Computed properties of TaFeIr6 (Pmma)

This crystal was derived from CrIr3 (Pm-3m) by making a 2 + 2 superlattice of Cr and Fe (110) planes, then replacing Cr by Ta.

How was it computed?
r2SCAN: meta-GGA DFT (VASP), gave the structure
PBEsol: plane-wave DFT (VASP), relaxed for itself
PET-OMat-S: machine-learned potential, relaxed for itself

Computing times, on virtual CPUs of a shared Intel Xeon server
Method | k-points | One run
r2SCAN (VASP) | 8×6×3 | not given
r2SCAN (GPAW) | 8×6×3 | 24 min on 8 CPUs
PBEsol (VASP) | 8×6×3 | not given
PET-OMat-S | n/a | under 1 s on 1 CPU
PBEsol+DMFT (w2dynamics) | 10×6×4 | not given
One run is the wall time to compute the 16-atom cell from scratch, at fixed geometry with those k-points, plus any analysis of its bands, orbitals and charges, which differs between methods. DMFT's k-points and times are for primitive cells, which can have fewer atoms, and one run covers its bands and all the iterations of its loop.

r2SCAN tends to overstate a metal's moments. The density of states is a broadened average over interpolated bands, and can be 20% or more from the value at the Fermi level itself. Bulk TaFeIr6 was computed with parallel spins. At its relaxed geometry under PBEsol, one antiparallel start ends about 60 meV per magnetic atom lower, so the moment, gap and stability given are not the ground state's.

Where are the atoms?
The crystal is orthorhombic, Pmma (No. 51), with a = 5.471 Å, b = 3.866 Å, c = 10.916 Å. Its sites are Fe 2e (1/4, 0, 0.3785); Ta 2e (3/4, 0, 0.1291); Ir 2d (0, 1/2, 1/2), 2b (0, 1/2, 0), 4j (0.004, 1/2, 0.2524), 2e (1/4, 0, 0.6214), 2e (1/4, 0, 0.1264).

What does the calculation predict?
Property | r2SCAN | PBEsol | PET-OMat-S
Formation energy (eV/atom) | −0.410 | −0.344 | −0.354
Spin moment per atom (μB) | 0.48 | 0.42 | n/a
Volume per atom (Å³) | 14.43 | 14.14 | 14.61
Bulk modulus (GPa) | n/a | n/a | 287
Density of states within 0.4 eV of E_F (states/eV per atom) | 0.64 | 0.79 | n/a

It has no band gap in r2SCAN, and the states at the Fermi level are mainly Ir d. Dynamical mean-field theory (PBEsol+DMFT in w2dynamics; U = 6.6 eV and J = 0.82 eV on Fe d) describes the paramagnet at 600 K. Such results depend on U and J. The paramagnet is a bad metal, in which d electrons of Fe scatter too strongly to form quasiparticles, so it has no mass enhancement. It has unscreened d moments of up to 2.2 μB.

What is known of its stability?
At 0 K, PET-OMat-S finds no imaginary vibration in a supercell of 64 atoms.